Relaxed structures: Y5AgZn2

One point defect at a time was put into Y5AgZn2: Y vacancy (15-fold site); Zn-on-Ag antisite. The perfect cell has 32 atoms. Its lattice was held, and the atoms relaxed.

A neutral Y vacancy (15-fold site) in Y5AgZn2 (Fmmm), 32-atom cell, relaxed in r2SCAN:
31
Lattice="-3.689 3.689 7.6527 3.689 -3.689 7.6527 7.3783 7.3783 0" pbc="T T T"
Y 2.408 1.119 2.251
Y 5.048 6.246 2.312
Ag 3.68 3.659 3.727
Ag 0.02 0.054 3.85
Y 2.408 -1.281 5.299
Y 4.927 1.238 5.317
Y 2.414 6.103 5.324
Y 4.933 8.622 5.336
Y 1.333 2.509 5.433
Y 6.031 4.88 5.386
Zn 4.494 -0.943 7.555
Zn 2.746 0.805 7.555
Zn -0.877 2.812 7.597
Zn 0.952 4.641 7.641
Zn 4.525 6.402 7.634
Y 7.334 7.383 7.587
Zn 2.713 8.214 7.634
Zn 6.64 2.951 7.668
Zn 8.368 4.679 7.669
Y 7.102 0.143 8.003
Y 3.832 3.413 8.003
Y 2.621 -1.068 9.92
Y 1.119 2.408 9.903
Y 2.424 6.113 9.873
Y 4.887 8.576 9.904
Y 6.246 5.048 9.965
Ag 3.659 3.68 11.38
Ag 0.054 0.02 11.503
Y 4.88 6.031 13.039
Y 2.509 1.333 13.086
Y 7.383 7.334 15.24

A neutral Y vacancy (15-fold site) in Y5AgZn2 (Fmmm), 32-atom cell, relaxed in PBEsol:
31
Lattice="-3.6305 3.6305 7.5655 3.6305 -3.6305 7.5655 7.2618 7.2618 0" pbc="T T T"
Y 2.384 1.111 2.247
Y 4.953 6.135 2.29
Ag 3.609 3.61 3.681
Ag 0.015 0.052 3.803
Y 2.379 -1.252 5.242
Y 2.367 5.998 5.236
Y 4.857 1.227 5.257
Y 5.947 4.808 5.309
Y 4.845 8.475 5.267
Y 1.299 2.458 5.354
Zn 4.432 -0.937 7.482
Zn 2.693 0.802 7.482
Zn -0.856 2.775 7.515
Zn 4.454 6.294 7.539
Y 7.202 7.272 7.521
Zn 2.664 8.085 7.539
Y 3.641 10.833 7.521
Zn 6.515 2.885 7.572
Zn 0.946 4.577 7.564
Zn 8.242 4.611 7.581
Y 7.029 0.109 7.88
Y 3.74 3.398 7.88
Y 2.581 -1.049 9.828
Y 1.111 2.384 9.812
Y 2.406 6.037 9.789
Y 4.821 8.451 9.809
Y 6.135 4.953 9.856
Ag 3.61 3.609 11.247
Ag 0.052 0.015 11.368
Y 2.458 1.299 12.919
Y 4.808 5.947 12.874

A neutral Zn-on-Ag antisite in Y5AgZn2 (Fmmm), 32-atom cell, relaxed in r2SCAN:
{"group": "C222", "cell": {"a": 10.434, "b": 15.305, "c": 10.434}, "sites": [["Ag", "2a", 0, 0, 0], ["Ag", "2c", 0, 0.5, 0.5], ["Ag", "2d", 0, 0, 0.5], ["Y", "4g", 0, 0.2463, 0], ["Y", "4h", 0, 0.2517, 0.5], ["Y", "8l", 0.0805, 0.3995, 0.7524], ["Y", "8l", 0.0819, 0.1007, 0.7491], ["Y", "8l", 0.2474, 0.3999, 0.0808], ["Y", "8l", 0.2493, 0.1011, 0.4181], ["Zn", "2b", 0, 0.5, 0], ["Zn", "4k", 0.25, 0.25, 0.6304], ["Zn", "4k", 0.25, 0.25, 0.8703], ["Zn", "8l", 0.13, 0.2501, 0.2498]]}

A neutral Zn-on-Ag antisite in Y5AgZn2 (Fmmm), 32-atom cell, relaxed in PBEsol:
{"group": "C222", "cell": {"a": 10.269, "b": 15.131, "c": 10.27}, "sites": [["Ag", "2a", 0, 0, 0], ["Ag", "2c", 0, 0.5, 0.5], ["Ag", "2d", 0, 0, 0.5], ["Y", "4g", 0, 0.2467, 0], ["Y", "4h", 0, 0.2512, 0.5], ["Y", "8l", 0.0803, 0.4, 0.752], ["Y", "8l", 0.0822, 0.1001, 0.7494], ["Y", "8l", 0.2477, 0.4004, 0.0807], ["Y", "8l", 0.2498, 0.1005, 0.418], ["Zn", "2b", 0, 0.5, 0], ["Zn", "4k", 0.25, 0.25, 0.6295], ["Zn", "4k", 0.25, 0.25, 0.8711], ["Zn", "8l", 0.1291, 0.2501, 0.2498]]}
